Relaxed structures: TiNi2Al

One point defect at a time was put into TiNi2Al: Ti vacancy; Ni-on-Ti antisite; Ti-on-Ni antisite. The perfect cell has 32 atoms. Its lattice was held, and the atoms relaxed.

TiNi2Al (P63/mmc), relaxed in PBEsol:
{"group": "P6_3/mmc", "cell": {"a": 3.985, "c": 7.513}, "sites": [["Al", "2a", 0, 0, 0], ["Ni", "4f", "1/3", "2/3", 0.5866], ["Ti", "2c", "1/3", "2/3", 0.25]]}

TiNi2Al (P63/mmc), relaxed in r2SCAN+rVV10:
{"group": "P6_3/mmc", "cell": {"a": 3.98, "c": 7.555}, "sites": [["Al", "2a", 0, 0, 0], ["Ni", "4f", "1/3", "2/3", 0.5866], ["Ti", "2c", "1/3", "2/3", 0.25]]}

A neutral Ti vacancy in TiNi2Al (P63/mmc), 32-atom cell, relaxed in r2SCAN:
{"group": "P-6m2", "cell": {"a": 7.979, "c": 7.576}, "sites": [["Al", "2i", "2/3", "1/3", 0.2367], ["Al", "6n", 0.1674, 0.3348, 0.2633], ["Ni", "2g", 0, 0, 0.3372], ["Ni", "2h", "1/3", "2/3", 0.1701], ["Ni", "6n", 0.3298, 0.1649, 0.1624], ["Ni", "6n", 0.5038, 0.0075, 0.3358], ["Ti", "1a", 0, 0, 0], ["Ti", "3j", 0.0084, 0.5042, 0], ["Ti", "3k", 0.34, 0.17, 0.5]]}

A neutral Ti vacancy in TiNi2Al (P63/mmc), 32-atom cell, relaxed in PBEsol:
{"group": "P-6m2", "cell": {"a": 7.971, "c": 7.513}, "sites": [["Al", "2h", "1/3", "2/3", 0.2353], ["Al", "6n", 0.335, 0.1675, 0.2641], ["Ni", "2g", 0, 0, 0.3374], ["Ni", "2i", "2/3", "1/3", 0.1698], ["Ni", "6n", 0.0077, 0.5038, 0.336], ["Ni", "6n", 0.1648, 0.3297, 0.1624], ["Ti", "1a", 0, 0, 0], ["Ti", "3j", 0.5047, 0.0095, 0], ["Ti", "3k", 0.1704, 0.3407, 0.5]]}

A neutral Ti vacancy in TiNi2Al (P63/mmc), 32-atom cell, relaxed in r2SCAN+rVV10:
{"group": "P-6m2", "cell": {"a": 7.961, "c": 7.555}, "sites": [["Al", "2h", "1/3", "2/3", 0.265], ["Al", "6n", 0.3318, 0.1659, 0.2355], ["Ni", "2g", 0, 0, 0.3295], ["Ni", "2i", "2/3", "1/3", 0.1626], ["Ni", "6n", 0.1705, 0.3409, 0.1639], ["Ni", "6n", 0.5019, 0.0037, 0.3377], ["Ti", "1f", "2/3", "1/3", 0.5], ["Ti", "3j", 0.0075, 0.5038, 0], ["Ti", "3k", 0.162, 0.3241, 0.5]]}

A neutral Ni-on-Ti antisite in TiNi2Al (P63/mmc), 32-atom cell, relaxed in r2SCAN:
{"group": "P-6m2", "cell": {"a": 7.979, "c": 7.576}, "sites": [["Al", "2i", "2/3", "1/3", 0.2402], ["Al", "6n", 0.1674, 0.3348, 0.2655], ["Ni", "1d", "1/3", "2/3", 0.5], ["Ni", "2g", 0, 0, 0.3375], ["Ni", "2h", "1/3", "2/3", 0.17], ["Ni", "6n", 0.3308, 0.1654, 0.1637], ["Ni", "6n", 0.5008, 0.0015, 0.3373], ["Ti", "1a", 0, 0, 0], ["Ti", "3j", 0.0051, 0.5025, 0], ["Ti", "3k", 0.3407, 0.1704, 0.5]]}

A neutral Ni-on-Ti antisite in TiNi2Al (P63/mmc), 32-atom cell, relaxed in PBEsol:
{"group": "P-6m2", "cell": {"a": 7.971, "c": 7.513}, "sites": [["Al", "2h", "1/3", "2/3", 0.2398], ["Al", "6n", 0.3347, 0.1673, 0.2651], ["Ni", "1f", "2/3", "1/3", 0.5], ["Ni", "2g", 0, 0, 0.3377], ["Ni", "2i", "2/3", "1/3", 0.1694], ["Ni", "6n", 0.0015, 0.5008, 0.3373], ["Ni", "6n", 0.1654, 0.3308, 0.1634], ["Ti", "1a", 0, 0, 0], ["Ti", "3j", 0.5029, 0.0058, 0], ["Ti", "3k", 0.1706, 0.3412, 0.5]]}

A neutral Ni-on-Ti antisite in TiNi2Al (P63/mmc), 32-atom cell, relaxed in r2SCAN+rVV10:
{"group": "P-6m2", "cell": {"a": 7.961, "c": 7.555}, "sites": [["Al", "2h", "1/3", "2/3", 0.2601], ["Al", "6n", 0.3319, 0.1659, 0.2343], ["Ni", "1a", 0, 0, 0], ["Ni", "2g", 0, 0, 0.3301], ["Ni", "2i", "2/3", "1/3", 0.1624], ["Ni", "6n", 0.1674, 0.3348, 0.1626], ["Ni", "6n", 0.5013, 0.0026, 0.3365], ["Ti", "1f", "2/3", "1/3", 0.5], ["Ti", "3j", 0.0076, 0.5038, 0], ["Ti", "3k", 0.164, 0.328, 0.5]]}

A neutral Ti-on-Ni antisite in TiNi2Al (P63/mmc), 32-atom cell, relaxed in r2SCAN:
{"group": "P3m1", "cell": {"a": 7.979, "c": 7.576}, "sites": [["Al", "1c", "2/3", "1/3", 0.5298], ["Al", "1c", "2/3", "1/3", 0.9647], ["Al", "3d", 0.159, 0.318, 0.5161], ["Al", "3d", 0.1687, 0.3373, 0.0135], ["Ni", "1a", 0, 0, 0.5943], ["Ni", "1a", 0, 0, 0.9223], ["Ni", "1b", "1/3", "2/3", 0.0919], ["Ni", "3d", 0.0035, 0.5018, 0.9066], ["Ni", "3d", 0.0101, 0.5051, 0.5743], ["Ni", "3d", 0.3334, 0.1667, 0.414], ["Ni", "3d", 0.3351, 0.1675, 0.0812], ["Ti", "1a", 0, 0, 0.2532], ["Ti", "1b", "1/3", "2/3", 0.3927], ["Ti", "1b", "1/3", "2/3", 0.7545], ["Ti", "3d", 0.3263, 0.1631, 0.7536], ["Ti", "3d", 0.5226, 0.0452, 0.2396]]}

A neutral Ti-on-Ni antisite in TiNi2Al (P63/mmc), 32-atom cell, relaxed in PBEsol:
{"group": "P3m1", "cell": {"a": 7.971, "c": 7.513}, "sites": [["Al", "1b", "1/3", "2/3", 0.5309], ["Al", "1b", "1/3", "2/3", 0.9659], ["Al", "3d", 0.3206, 0.1603, 0.5135], ["Al", "3d", 0.3364, 0.1682, 0.0149], ["Ni", "1a", 0, 0, 0.593], ["Ni", "1a", 0, 0, 0.9215], ["Ni", "1c", "2/3", "1/3", 0.0844], ["Ni", "3d", 0.1667, 0.3334, 0.4143], ["Ni", "3d", 0.1672, 0.3345, 0.0821], ["Ni", "3d", 0.5016, 0.0032, 0.9075], ["Ni", "3d", 0.5039, 0.0077, 0.5774], ["Ti", "1a", 0, 0, 0.2536], ["Ti", "1c", "2/3", "1/3", 0.3845], ["Ti", "1c", "2/3", "1/3", 0.7499], ["Ti", "3d", 0.0457, 0.5229, 0.2421], ["Ti", "3d", 0.1627, 0.3253, 0.7535]]}

A neutral Ti-on-Ni antisite in TiNi2Al (P63/mmc), 32-atom cell, relaxed in r2SCAN+rVV10:
{"group": "P3m1", "cell": {"a": 7.961, "c": 7.555}, "sites": [["Al", "1b", "1/3", "2/3", 0.0354], ["Al", "1b", "1/3", "2/3", 0.4699], ["Al", "3d", 0.3294, 0.1647, 0.9862], ["Al", "3d", 0.3485, 0.1742, 0.4842], ["Ni", "1a", 0, 0, 0.9085], ["Ni", "1c", "2/3", "1/3", 0.0779], ["Ni", "1c", "2/3", "1/3", 0.4058], ["Ni", "3d", 0.0001, 0.5, 0.5861], ["Ni", "3d", 0.0018, 0.5009, 0.9188], ["Ni", "3d", 0.1618, 0.3235, 0.4253], ["Ni", "3d", 0.1649, 0.3297, 0.0934], ["Ti", "1a", 0, 0, 0.2458], ["Ti", "1a", 0, 0, 0.6078], ["Ti", "1c", "2/3", "1/3", 0.7468], ["Ti", "3d", 0.1892, 0.3785, 0.7602], ["Ti", "3d", 0.5036, 0.0072, 0.2465]]}
